Relaxed structures: Hf4Co7Ge3Si3

One point defect at a time was put into Hf4Co7Ge3Si3: Co vacancy (6-fold site); Co-on-Ge antisite; Hf vacancy (12-fold site). The perfect cell has 34 atoms. Its lattice was held, and the atoms relaxed.

Hf4Co7Ge3Si3 (R3m), relaxed in r2SCAN:
{"group": "R3m", "cell": {"a": 10.9, "c": 6.689}, "sites": [["Co", "3a", 0, 0, 0.9674], ["Co", "18c", 0.0834, 0.4166, 0.1693], ["Ge", "9b", 0.1035, 0.2069, 0.2134], ["Hf", "3a", 0, 0, 0.5268], ["Hf", "9b", 0.0069, 0.5034, 0.5001], ["Si", "9b", 0.2221, 0.4442, 0.4498]]}

Hf4Co7Ge3Si3 (R3m), relaxed in PBEsol:
{"group": "R3m", "cell": {"a": 10.857, "c": 6.663}, "sites": [["Co", "3a", 0, 0, 0.9682], ["Co", "18c", 0.0835, 0.4165, 0.1691], ["Ge", "9b", 0.1029, 0.2057, 0.2126], ["Hf", "3a", 0, 0, 0.5263], ["Hf", "9b", 0.0067, 0.5033, 0.5002], ["Si", "9b", 0.2218, 0.1109, 0.7842]]}

A neutral Co vacancy (6-fold site) in Hf4Co7Ge3Si3 (R3m), 34-atom cell, relaxed in r2SCAN:
{"group": "R3m", "cell": {"a": 10.9, "c": 13.378}, "sites": [["Co", "3a", 0, 0, 0.4859], ["Co", "18c", 0.0009, 0.251, 0.7518], ["Co", "18c", 0.0838, 0.4169, 0.9179], ["Ge", "9b", 0.2068, 0.1034, 0.1069], ["Ge", "9b", 0.2079, 0.104, 0.6074], ["Hf", "3a", 0, 0, 0.2613], ["Hf", "3a", 0, 0, 0.7637], ["Hf", "9b", 0.1693, 0.3385, 0.0832], ["Hf", "9b", 0.1703, 0.3406, 0.5837], ["Si", "9b", 0.1066, 0.5533, 0.5562], ["Si", "9b", 0.1111, 0.2222, 0.3916]]}

A neutral Co vacancy (6-fold site) in Hf4Co7Ge3Si3 (R3m), 34-atom cell, relaxed in PBEsol:
{"group": "R3m", "cell": {"a": 10.857, "c": 13.325}, "sites": [["Co", "3a", 0, 0, 0.4862], ["Co", "18c", 0.0012, 0.2511, 0.7519], ["Co", "18c", 0.0838, 0.4169, 0.9178], ["Ge", "9b", 0.2048, 0.1024, 0.1058], ["Ge", "9b", 0.2071, 0.1035, 0.6071], ["Hf", "3a", 0, 0, 0.2612], ["Hf", "3a", 0, 0, 0.7625], ["Hf", "9b", 0.1695, 0.3389, 0.0835], ["Hf", "9b", 0.1697, 0.3395, 0.5835], ["Si", "9b", 0.1087, 0.5543, 0.5574], ["Si", "9b", 0.1108, 0.2215, 0.392]]}

A neutral Co-on-Ge antisite in Hf4Co7Ge3Si3 (R3m), 34-atom cell, spin-polarized, relaxed in r2SCAN (doubtful):
34
Lattice="5.4498 3.1464 -4.4593 -5.4498 3.1464 -4.4593 0 6.2929 4.4593" pbc="T T T"
Co 0 6.415 -8.62
Hf 0 6.306 -5.771
Ge 0 4.321 -3.665
Ge -1.687 7.244 -3.668
Ge 1.687 7.244 -3.668
Hf -2.814 4.68 -3.352
Hf 2.814 4.68 -3.352
Hf 0 9.476 -3.402
Co 0 6.271 -2.048
Co -2.719 3.119 -1.142
Co 2.719 3.119 -1.142
Hf 0 3.175 -1.095
Co -4.094 5.534 -1.119
Co 4.094 5.534 -1.119
Hf -2.69 7.793 -1.144
Hf 2.69 7.793 -1.144
Co -1.372 10.216 -1.146
Co 1.372 10.216 -1.146
Si -1.813 5.223 -0.799
Si 1.813 5.223 -0.799
Si 0 8.377 -0.794
Hf 0 6.249 0.925
Co -1.364 3.95 1.111
Co 1.364 3.95 1.111
Co -2.725 6.284 1.094
Co 2.725 6.284 1.094
Co -1.367 8.637 1.094
Co 1.367 8.637 1.094
Si -3.649 8.381 1.424
Si 3.649 8.381 1.424
Si 0 2.205 1.53
Ge -1.664 7.218 3.028
Ge 1.664 7.218 3.028
Co 0 4.609 3.191

A neutral Co-on-Ge antisite in Hf4Co7Ge3Si3 (R3m), 34-atom cell, spin-polarized, relaxed in PBEsol:
34
Lattice="5.4287 3.1342 -4.4417 -5.4287 3.1342 -4.4417 0 6.2685 4.4417" pbc="T T T"
Co 0 6.374 -8.564
Hf 0 6.273 -5.738
Ge 0 4.308 -3.654
Ge -1.673 7.228 -3.646
Ge 1.673 7.228 -3.646
Hf 0 9.484 -3.424
Hf -2.786 4.666 -3.338
Hf 2.786 4.666 -3.338
Co 0 6.228 -2.041
Co -2.708 3.109 -1.127
Co 2.708 3.109 -1.127
Hf 0 3.184 -1.104
Co -4.094 5.52 -1.129
Co 4.094 5.52 -1.129
Hf -2.708 7.765 -1.135
Hf 2.708 7.765 -1.135
Co -1.371 10.173 -1.138
Co 1.371 10.173 -1.138
Si -1.817 5.206 -0.789
Si 1.817 5.206 -0.789
Si 0 8.33 -0.815
Hf 0 6.215 0.923
Co -1.348 3.922 1.11
Co 1.348 3.922 1.11
Co -2.714 6.26 1.094
Co 2.714 6.26 1.094
Co -1.356 8.6 1.091
Co 1.356 8.6 1.091
Si -3.621 8.353 1.434
Si 3.621 8.353 1.434
Si 0 2.162 1.498
Ge -1.643 7.19 3.024
Ge 1.643 7.19 3.024
Co 0 4.586 3.145

A neutral Hf vacancy (12-fold site) in Hf4Co7Ge3Si3 (R3m), 34-atom cell, relaxed in r2SCAN:
33
Lattice="5.4498 3.1464 -4.4593 -5.4498 3.1464 -4.4593 0 6.2929 4.4593" pbc="T T T"
Co 0.089 6.241 -8.754
Ge 3.719 4.146 -5.705
Hf 0.007 6.289 -5.737
Co -1.354 3.957 -5.593
Co 1.347 8.633 -5.593
Ge -1.718 7.285 -3.654
Ge 0.14 4.38 -3.624
Ge 1.727 7.128 -3.624
Co -1.349 2.365 -3.337
Hf -2.787 4.689 -3.35
Co 2.727 9.425 -3.337
Hf -0.004 9.509 -3.35
Si 3.622 2.246 -3.051
Si 5.316 5.18 -3.051
Co -0.061 6.328 -2.013
Co 2.725 3.141 -1.128
Co -2.723 3.154 -1.142
Hf -0.005 3.211 -1.12
Co 4.092 5.509 -1.128
Hf -2.675 7.837 -1.108
Hf 2.666 7.838 -1.12
Co 1.357 10.221 -1.142
Si 1.828 5.237 -0.904
Si -1.842 5.252 -0.765
Si -0.019 8.409 -0.765
Hf 0 6.293 0.939
Co -1.361 3.942 1.097
Co 1.348 3.922 1.078
Co 2.727 6.311 1.078
Co 1.355 8.647 1.097
Si -3.606 8.375 1.456
Ge 0.015 4.318 3.018
Ge 1.718 7.267 3.018

A neutral Hf vacancy (12-fold site) in Hf4Co7Ge3Si3 (R3m), 34-atom cell, relaxed in PBEsol:
33
Lattice="5.4287 3.1342 -4.4417 -5.4287 3.1342 -4.4417 0 6.2685 4.4417" pbc="T T T"
Co 0.095 6.213 -8.724
Ge 3.715 4.124 -5.669
Hf 0.008 6.264 -5.711
Co -1.348 3.945 -5.57
Co 1.338 8.598 -5.57
Ge 0.143 4.377 -3.601
Ge 1.71 7.09 -3.601
Ge -1.706 7.253 -3.636
Co -1.341 2.358 -3.32
Hf -2.775 4.671 -3.337
Co 2.717 9.385 -3.32
Hf -0.004 9.47 -3.337
Si 3.616 2.246 -3.05
Si 5.292 5.149 -3.05
Co -0.066 6.307 -2.004
Co -2.713 3.137 -1.132
Co 2.715 3.131 -1.128
Hf -0.005 3.198 -1.117
Co 4.075 5.486 -1.128
Hf -2.668 7.809 -1.104
Hf 2.657 7.808 -1.117
Co 1.356 10.184 -1.132
Si 1.813 5.222 -0.913
Si -1.832 5.234 -0.767
Si -0.02 8.372 -0.767
Hf 0 6.268 0.942
Co -1.36 3.923 1.093
Co 1.343 3.907 1.072
Co 2.717 6.286 1.072
Co 1.351 8.619 1.093
Si -3.594 8.344 1.447
Ge 0.014 4.307 3.008
Ge 1.706 7.237 3.008
